Trigonal Hf2PtNiGe2 from first principles

The starting structure is that of TiPtGe (F-43m), with Ti replaced by Hf and half of the Pt replaced by Ni in one ordered arrangement.

How was it computed?
GPAW relaxed the cell in PBEsol, with GPAW's PBE PAW data sets, plane waves to 600 eV, Gaussian smearing of 0.02 eV. A copy was also relaxed with the machine-learned potential SevenNet-0.

Computing times, on virtual CPUs of a shared server
Method | k-points | One run
PBEsol (GPAW) | 7×7×7 | 6.2 min on 2 CPUs
SevenNet-0 | n/a | under 1 s on 1 CPU
One run is the wall time to compute the 6-atom cell from scratch, at fixed geometry with those k-points, plus any analysis of its bands, orbitals and charges, which differs between methods.

The properties listed below are for a state with no moment on Ni. Spin-orbit coupling is left out of the properties listed below, though the crystal holds Pt. In PBEsol, the conduction edge lies off the points of symmetry and was only roughly located, which at times puts the electron mass 10% or more off. In PBEsol, the valence edge lies off the points of symmetry and was only roughly located, which at times puts the hole mass 10% or more off.

Where are the atoms?
data_Hf2PtNiGe2
_symmetry_space_group_name_H-M 'R3m'
_symmetry_Int_Tables_number 160
_cell_length_a 4.215
_cell_length_b 4.215
_cell_length_c 20.665
_cell_angle_alpha 90
_cell_angle_beta 90
_cell_angle_gamma 120
loop_
_atom_site_label
_atom_site_fract_x
_atom_site_fract_y
_atom_site_fract_z
Ni1 0 0 0.8745
Ge1 0 0 0.2465
Ge2 0 0 0.7544
Hf1 0 0 0.9959
Hf2 0 0 0.5034
Pt1 0 0 0.3753

What does the calculation predict?
Property | Method and value
Band gap (eV) | PBEsol gives 0.75
Formation energy (eV/atom) | PBEsol gives −0.867, SevenNet-0 gives −0.823
Volume per atom (Å³) | PBEsol gives 17.66, SevenNet-0 gives 18.15
Bulk modulus (GPa) | SevenNet-0 gives 140
Harmonic-mean electron mass (m_e) | PBEsol gives 0.791
Harmonic-mean hole mass (m_e) | PBEsol gives 0.56
Shear modulus (GPa) | SevenNet-0 gives 30
Debye temperature from elasticity (K) | SevenNet-0 gives 208

In PBEsol the gap is indirect; the conduction edge is mainly Ni d, Pt d and Hf d.

What is known of its stability?
At 0 K, PBEsol in the program VASP finds no imaginary vibration at the zone centre.